Trigonal W2GaC from first principles

W2GaC was modelled from Nb2GaC (R3m) by replacing Nb by W.

r2SCAN: meta-GGA DFT (our DFT code), gave the structure
HSE06: hybrid DFT (our DFT code), relaxed for itself
PBEsol: plane-wave DFT (our DFT code), relaxed for itself

Computing times, on virtual CPUs of a shared AMD EPYC server
Method | k-points | One run
r2SCAN (our DFT code) | 14×14×14 | 82 s on 1 CPU
PBEsol (our DFT code) | 14×14×14 | 52 s on 1 CPU
r2SCAN+SOC (our DFT code) | 14×14×14 | 2.5 min on 1 CPU
HSE06 (our DFT code) | 11×11×11 | 57 s on 6 CPUs
RPA@r2SCAN (VASP) | n/a | not given
One run is the wall time to compute the 4-atom cell from scratch, at fixed geometry with those k-points, plus any analysis of its bands, orbitals and charges, which differs between methods. The RPA's time for a cell covers about twenty starts of its program, on the primitive cell and several k-meshes, which count as one run.

The formation energy's elemental references include diamond-cubic C. HSE06 tends to make a metal's bands too wide and its moments too large, so a GGA is often nearer to measurement. The density of states is a broadened average over interpolated bands, and can be 20% or more from the value at the Fermi level itself.

The crystal is trigonal (R3m). Its primitive cell in extended XYZ format, in Å:
4
Lattice="-2.9904 0 0 1.4952 -2.5898 0 1.4952 0.8633 6.7572" pbc="T T T"
C -1.495 -0.863 1.209
Ga 1.495 -0.863 4.596
W 0 -1.727 6.716
W 0 -1.727 2.449

At 0 K, PBEsol finds no imaginary vibration at the zone centre. In r2SCAN it is unstable against its elements. The RPA's numerical error is about 5 meV per atom in a crystal with a clear gap and 15 in one without, or at times three times that, so it doesn't resolve smaller differences. In RPA@r2SCAN (VASP), at the r2SCAN geometry, this crystal's formation energy from the elements is 0.069 eV/atom.

Property | Method and value
Formation energy (eV/atom) | r2SCAN gives 0.085, HSE06 gives 0.096, PBEsol gives 0.021
Volume per atom (Å³) | r2SCAN gives 13.08, HSE06 gives 13.09, PBEsol gives 12.95
Bulk modulus (GPa) | r2SCAN gives 207, HSE06 gives 230, PBEsol gives 217
Density of states at E_F (states/eV per atom) | r2SCAN gives 0.60, HSE06 gives 0.45, PBEsol gives 0.62
Shear modulus (GPa) | r2SCAN gives 81, HSE06 gives 115, PBEsol gives 92
Debye temperature from elasticity (K) | r2SCAN gives 337, HSE06 gives 400, PBEsol gives 359

It has no band gap in r2SCAN, and the states at the Fermi level are mainly W d. It has none in HSE06 either. The machine-learned potential PET-OMAD-S disagrees on the shear modulus, giving 43 GPa.